Trigonal ScPt4Al3 from first principles

The starting structure is a calculated one from the Alexandria database (agm005919356).

We optimised the atoms and lattice with plane-wave r2SCAN in our DFT code, keeping the symmetry. For comparison we relaxed it with PBEsol (our DFT code) and the machine-learned potential MACE-MPA-0.

Computing times, on virtual CPUs of a shared Intel Xeon server
Method | k-points | One run
r2SCAN (our DFT code) | 11×11×11 | 97 s on 2 CPUs
r2SCAN (VASP) | 11×11×11 | not given
PBEsol (our DFT code) | 11×11×11 | 2.1 min on 1 CPU
r2SCAN+rVV10+SOC (our DFT code) | 11×11×11 | 3.6 min on 2 CPUs
HSE06 (our DFT code) | 10×10×10 | 83 s on 16 CPUs
HSE12s (our DFT code) | 10×10×10 | 84 s on 16 CPUs
MACE-MPA-0 | n/a | under 1 s on 1 CPU
One run is the wall time to compute the 8-atom cell from scratch, at fixed geometry with those k-points, plus any analysis of its bands, orbitals and charges, which differs between methods.

The density of states is a broadened average over interpolated bands, and can be 20% or more from the value at the Fermi level itself.

Property | Method and value
Formation energy (eV/atom) | r2SCAN gives −1.128, PBEsol gives −1.053, MACE-MPA-0 gives −1.054
Volume per atom (Å³) | r2SCAN gives 15.65, PBEsol gives 15.37, MACE-MPA-0 gives 15.75
Bulk modulus (GPa) | PBEsol gives 154, MACE-MPA-0 gives 149
Density of states at E_F (states/eV per atom) | r2SCAN gives 0.27, PBEsol gives 0.33
Shear modulus (GPa) | PBEsol gives 57, MACE-MPA-0 gives 36

It has no band gap in r2SCAN. It has none in HSE06 or HSE12s either.

At 0 K, PBEsol finds no imaginary vibration at the zone centre.

The crystal is trigonal (R-3m). Its primitive cell in JSON:
{"lattice_angstrom": [[-4.2792, 0.0, 0.0], [2.1396, -3.7059, 0.0], [2.1396, 1.2353, 7.8952]], "species": ["Al", "Al", "Al", "Sc", "Pt", "Pt", "Pt", "Pt"], "fractional": [[0.0, 0.5, 0.5], [0.4987, 0.2494, 0.7481], [0.5013, 0.7506, 0.2519], [0.0, 0.0, 0.0], [0.2641, 0.132, 0.3961], [0.7359, 0.868, 0.6039], [0.7929, 0.3964, 0.1893], [0.2071, 0.6036, 0.8107]]}